Relaxed structures: LaFe4Cu3O12

One point defect at a time was put into LaFe4Cu3O12: Fe vacancy; Cu-on-Fe antisite. The perfect cell has 40 atoms. Its lattice was held, and the atoms relaxed.

A neutral Fe vacancy in LaFe4Cu3O12 (Im-3), 40-atom cell, spin-polarized, relaxed in r2SCAN:
{"group": "R-3", "cell": {"a": 10.384, "c": 12.718}, "sites": [["Cu", "18f", 0.0019, 0.5053, 0.7498], ["Fe", "3b", 0, 0, 0.5], ["Fe", "9d", 0, 0.5, 0.5], ["Fe", "9e", 0, 0.5, 0], ["La", "6c", 0, 0, 0.2355], ["O", "18f", 0.0183, 0.1666, 0.4076], ["O", "18f", 0.0268, 0.1835, 0.9056], ["O", "18f", 0.0363, 0.2612, 0.7042], ["O", "18f", 0.0499, 0.2634, 0.2083]]}

A neutral Fe vacancy in LaFe4Cu3O12 (Im-3), 40-atom cell, spin-polarized, relaxed in PBEsol:
{"group": "R-3", "cell": {"a": 10.185, "c": 12.474}, "sites": [["Cu", "18f", 0.0028, 0.5044, 0.7488], ["Fe", "3b", 0, 0, 0.5], ["Fe", "9d", 0, 0.5, 0.5], ["Fe", "9e", 0, 0.5, 0], ["La", "6c", 0, 0, 0.2362], ["O", "18f", 0.0161, 0.1617, 0.4103], ["O", "18f", 0.0259, 0.1804, 0.9083], ["O", "18f", 0.0386, 0.2634, 0.7065], ["O", "18f", 0.0463, 0.2626, 0.2067]]}

A neutral Cu-on-Fe antisite in LaFe4Cu3O12 (Im-3), 40-atom cell, spin-polarized, relaxed in r2SCAN (doubtful):
{"group": "R-3", "cell": {"a": 10.384, "c": 12.718}, "sites": [["Cu", "3a", 0, 0, 0], ["Cu", "18f", 0.0006, 0.5027, 0.751], ["Fe", "3b", 0, 0, 0.5], ["Fe", "9d", 0, 0.5, 0.5], ["Fe", "9e", 0, 0.5, 0], ["La", "6c", 0, 0, 0.2473], ["O", "18f", 0.0193, 0.1657, 0.4094], ["O", "18f", 0.0215, 0.1687, 0.9084], ["O", "18f", 0.0363, 0.2609, 0.7045], ["O", "18f", 0.0473, 0.2643, 0.2102]]}

A neutral Cu-on-Fe antisite in LaFe4Cu3O12 (Im-3), 40-atom cell, spin-polarized, relaxed in PBEsol:
{"group": "R-3", "cell": {"a": 10.185, "c": 12.474}, "sites": [["Cu", "3a", 0, 0, 0], ["Cu", "18f", 0.0006, 0.4983, 0.2489], ["Fe", "3b", 0, 0, 0.5], ["Fe", "9d", 0, 0.5, 0.5], ["Fe", "9e", 0, 0.5, 0], ["La", "6c", 0, 0, 0.2482], ["O", "18f", 0.0175, 0.162, 0.4121], ["O", "18f", 0.0215, 0.1716, 0.9071], ["O", "18f", 0.0402, 0.2641, 0.7064], ["O", "18f", 0.0438, 0.2633, 0.2083]]}
